Relaxed structures: YCd2BiO6

In YCd2BiO6, one Bi atom in 4 was replaced by Ti or W. All runs used one cell of 40 atoms, in which the atoms and the lattice relaxed.

YCd2BiO6 (R3), relaxed in PBEsol:
{"group": "R3", "cell": {"a": 5.671, "c": 14.867}, "sites": [["Bi", "3a", 0, 0, 0.4947], ["Cd", "3a", 0, 0, 0.2763], ["Cd", "3a", 0, 0, 0.7799], ["O", "9b", 0.0465, 0.3424, 0.5652], ["O", "9b", 0.0549, 0.6869, 0.0693], ["Y", "3a", 0, 0, 0]]}

Ti substituting for Bi in YCd2BiO6 (R3), 1 in 4, spin-polarized, relaxed in r2SCAN:
{"group": "R3", "cell": {"a": 11.296, "c": 14.825}, "sites": [["Bi", "9b", 0.1674, 0.3357, 0.827], ["Cd", "3a", 0, 0, 0.2891], ["Cd", "3a", 0, 0, 0.7792], ["Cd", "9b", 0.0047, 0.5041, 0.2737], ["Cd", "9b", 0.1699, 0.3432, 0.1124], ["O", "9b", 0.0038, 0.8161, 0.2318], ["O", "9b", 0.0045, 0.3148, 0.2308], ["O", "9b", 0.0079, 0.6481, 0.402], ["O", "9b", 0.0188, 0.1955, 0.7353], ["O", "9b", 0.0189, 0.8545, 0.8969], ["O", "9b", 0.0201, 0.1467, 0.4077], ["O", "9b", 0.1598, 0.1344, 0.5635], ["O", "9b", 0.1728, 0.4818, 0.7349], ["Ti", "3a", 0, 0, 0.5035], ["Y", "3a", 0, 0, 0], ["Y", "9b", 0.1668, 0.8328, 0.3326]]}

Ti substituting for Bi in YCd2BiO6 (R3), 1 in 4, spin-polarized, relaxed in PBEsol:
{"group": "R3", "cell": {"a": 11.256, "c": 14.797}, "sites": [["Bi", "9b", 0.1678, 0.3359, 0.8271], ["Cd", "3a", 0, 0, 0.2896], ["Cd", "3a", 0, 0, 0.7791], ["Cd", "9b", 0.0053, 0.5047, 0.2738], ["Cd", "9b", 0.1697, 0.344, 0.1126], ["O", "9b", 0.0054, 0.3157, 0.2311], ["O", "9b", 0.0054, 0.8175, 0.232], ["O", "9b", 0.0071, 0.6488, 0.4016], ["O", "9b", 0.0173, 0.8543, 0.897], ["O", "9b", 0.0189, 0.1949, 0.7346], ["O", "9b", 0.0205, 0.1471, 0.408], ["O", "9b", 0.16, 0.1345, 0.5639], ["O", "9b", 0.1722, 0.4823, 0.7344], ["Ti", "3a", 0, 0, 0.5031], ["Y", "3a", 0, 0, 0.9997], ["Y", "9b", 0.1667, 0.3335, 0.3327]]}

W substituting for Bi in YCd2BiO6 (R3), 1 in 4, relaxed in r2SCAN:
{"group": "R3", "cell": {"a": 11.363, "c": 14.839}, "sites": [["Bi", "9b", 0.1653, 0.8319, 0.8285], ["Cd", "3a", 0, 0, 0.2764], ["Cd", "3a", 0, 0, 0.7774], ["Cd", "9b", 0.0002, 0.4973, 0.7783], ["Cd", "9b", 0.002, 0.5006, 0.2779], ["O", "9b", 0.0078, 0.3163, 0.2306], ["O", "9b", 0.0085, 0.6518, 0.4012], ["O", "9b", 0.0091, 0.817, 0.232], ["O", "9b", 0.0125, 0.8527, 0.8959], ["O", "9b", 0.0151, 0.143, 0.4115], ["O", "9b", 0.0198, 0.1954, 0.7325], ["O", "9b", 0.152, 0.1287, 0.5635], ["O", "9b", 0.177, 0.482, 0.7344], ["W", "3a", 0, 0, 0.4992], ["Y", "3a", 0, 0, 0.9985], ["Y", "9b", 0.0047, 0.5003, 0.0026]]}

W substituting for Bi in YCd2BiO6 (R3), 1 in 4, relaxed in PBEsol:
{"group": "R3", "cell": {"a": 11.324, "c": 14.809}, "sites": [["Bi", "9b", 0.1652, 0.8317, 0.8285], ["Cd", "3a", 0, 0, 0.2765], ["Cd", "3a", 0, 0, 0.7772], ["Cd", "9b", 0.0024, 0.5009, 0.2779], ["Cd", "9b", 0.1635, 0.3334, 0.1116], ["O", "9b", 0.0079, 0.6525, 0.4011], ["O", "9b", 0.0091, 0.3174, 0.2305], ["O", "9b", 0.01, 0.8181, 0.2324], ["O", "9b", 0.0113, 0.8525, 0.8959], ["O", "9b", 0.0157, 0.1436, 0.4118], ["O", "9b", 0.0197, 0.1948, 0.732], ["O", "9b", 0.1526, 0.1289, 0.5644], ["O", "9b", 0.1767, 0.4824, 0.7338], ["W", "3a", 0, 0, 0.4994], ["Y", "3a", 0, 0, 0.9982], ["Y", "9b", 0.0046, 0.5003, 0.0024]]}
